Orthorhombic Pb3CoTa2O9 from first principles

The starting structure is that of MgPb3Nb2O9 (Cm), with Mg replaced by Co, and Nb replaced by Ta.

VASP relaxed the atoms and the lattice in PBE+U, with PBE PAW potentials (O, Co, Ta_pv, Pb_d), a 520 eV cutoff, Gaussian smearing of 0.05 eV, U = 3.32 eV on Co d and 4×4×6 k-points along the computed cell's own vectors. r2SCAN was run once at that geometry, with no U, from the same starting spins. The spins are collinear and spin–orbit coupling is left out, so no moment has an orbital part. An atom's moment is the part within a sphere round it, so the atoms' moments needn't add up to the cell's. In a test, such moments on V to Ni lay typically 0.2 to 0.4 μB from measured ordered moments.

Computing times, on virtual CPUs of a shared Intel Xeon server
Method | k-points | Work | Runs | Total CPU time
PBE+U (VASP) | 4×4×6 | 1 cell of 15 atoms, relaxed | 13 | 3.9 h
r2SCAN (VASP) | 4×4×6 | 1 cell of 15 atoms, fixed geometry | 1 | 52 min
A total includes any relaxation, mostly from another method's geometry, and further runs for band edges, spin states, other properties or references, whose cells and meshes can differ.

In a metal, r2SCAN tends to overstate moments. The PBE+U formation energy is against the pure elements, each relaxed by the same method but with no U on Co. It includes the fitted corrections of Wang et al. (2021) that the Materials Project uses: −0.687 eV for each O and −1.638 eV for each Co. In a test on known compounds, such values lay typically 0.05 eV per atom from measured enthalpies, and over 0.18 in one case of ten. It doesn't show whether the crystal is stable against other compounds.

The crystal is orthorhombic (Cmm2). Its 15-atom cell in extended XYZ format, in Å:
15
Lattice="2.9104 -8.7847 0.0144 2.9104 8.7847 0.0144 -0.02 0 4.0484" pbc="T T T"
O 4.453 1.585 2.127
O 1.398 -1.585 2.112
O 1.47 4.392 2.088
O 1.398 1.585 2.112
O 1.47 -4.392 2.088
O 4.453 -1.585 2.127
O 2.936 -5.78 0.027
O 2.936 5.78 0.027
O 2.916 0 4.021
Co 2.926 0 1.964
Ta 2.926 5.762 1.929
Ta 2.926 -5.762 1.929
Pb 2.917 2.45 3.864
Pb 2.917 -2.45 3.864
Pb 0.008 0 3.514

Spin moments in μB, in the same order of atoms:
PBE+U: 0.03 0.03 0.00 0.03 0.00 0.03 0.00 0.00 0.17 2.68 0.01 0.01 0.00 0.00 0.00
r2SCAN: 0.03 0.03 0.00 0.03 0.00 0.03 0.00 0.00 0.18 2.66 0.01 0.01 0.00 0.00 0.00

Net spin moment of the 15-atom cell: PBE+U gives 3.00 μB, r2SCAN gives 3.00 μB
Formation energy: PBE+U gives −2.322 eV/atom
Volume: PBE+U gives 13.80 Å³ per atom

In PBE+U the state given has parallel spins, and no gap or one of under 0.1 eV. Its spins started with sizes of 4 μB on Co. The crystal was relaxed from a start with parallel spins. No other order was tried, so the true one is left open. The relaxation kept the symmetry of the atoms and their starting spins. Any distortions of under 0.02 Å were then averaged out. The crystal started in the space group Cm and ended in Cmm2.